Crystal record: Pb3CdTeS3 (Pmmm)

This crystal was built from Pb3CdS4 (Pmmm; itself made from PbS by substitution) by replacing 25% of the S by Te in an ordered pattern.

The geometry is from r2SCAN (our DFT code, 500 eV cutoff) under symmetry constraints. Single-point runs followed with evGW@r2SCAN (VASP). Values from PBEsol (our DFT code) follow a separate relaxation.

Computing times, on virtual CPUs of a shared Intel Xeon server
Method | k-points | One run
r2SCAN (our DFT code) | 7×5×3 | 87 s on 1 CPU
PBEsol (our DFT code) | 7×5×3 | 40 s on 1 CPU
r2SCAN+rVV10+SOC (our DFT code) | 7×5×3 | 2 min on 2 CPUs
MN12-SX (VASP) | 4×3×2 | not given
HSE06 (our DFT code) | 4×3×2 | 91 s on 1 CPU
evGW@r2SCAN (VASP) | 3×2×2 | not given
One run is the wall time to compute the 8-atom cell from scratch, at fixed geometry with those k-points, plus any analysis of its bands, orbitals and charges, which differs between methods. Semilocal runs correct the energies, forces and stresses of HSE06 (our DFT code) for a coarse k-mesh, and a single run's time leaves them out.

A machine-learned potential finds that this structure, once disturbed, distorts and gains at least 48 meV per atom. The evGW@r2SCAN k-mesh misses a band edge, which was reached by a step of 0.39 eV along the r2SCAN bands. evGW@r2SCAN tends to overestimate gaps. Spin-orbit coupling is left out of the properties listed below, though the crystal holds Pb and Te. The formation energy's elemental references include the S8 molecule.

{"space_group": "Pmmm (No. 47)", "abc_angstrom": [4.189, 6.102, 8.574], "angles": [90, 90, 90], "sites": [["Te", "1e", 0, 0.5, 0], ["S", "2s", 0.5, 0, 0.2806], ["S", "1g", 0, 0.5, 0.5], ["Cd", "1c", 0, 0, 0.5], ["Pb", "1a", 0, 0, 0], ["Pb", "2t", 0.5, 0.5, 0.2764]]}

Property | r2SCAN | evGW@r2SCAN | PBEsol
Band gap (eV) | 0.17 | 0.50 | 0.00
Formation energy (eV/atom) | −0.556 | n/a | −0.415
Volume per atom (Å³) | 27.40 | n/a | 26.42
Bulk modulus (GPa) | n/a | n/a | 56
Shear modulus (GPa) | n/a | n/a | 26

At 0 K, r2SCAN finds it unstable, with imaginary vibration at the zone centre (down to 78i cm⁻¹).